Relaxed structures: Ba2SnTiO6

In Ba2SnTiO6, every Ba atom was replaced by Ca, Ge or Sr. Each began in the structure of Ba2SnTiO6, and the atoms and the lattice relaxed within its symmetry.

Sr2SnTiO6 (P4/mmm), held on the lattice of Ba2SnTiO6, relaxed in PBEsol (Quantum ESPRESSO):
{"group": "P4/mmm", "cell": {"a": 4.062, "c": 8.085}, "sites": [["O", "2e", 0, 0.5, 0.5], ["O", "2f", 0, 0.5, 0], ["O", "2h", 0.5, 0.5, 0.2598], ["Sn", "1c", 0.5, 0.5, 0], ["Sr", "2g", 0, 0, 0.2615], ["Ti", "1d", 0.5, 0.5, 0.5]]}
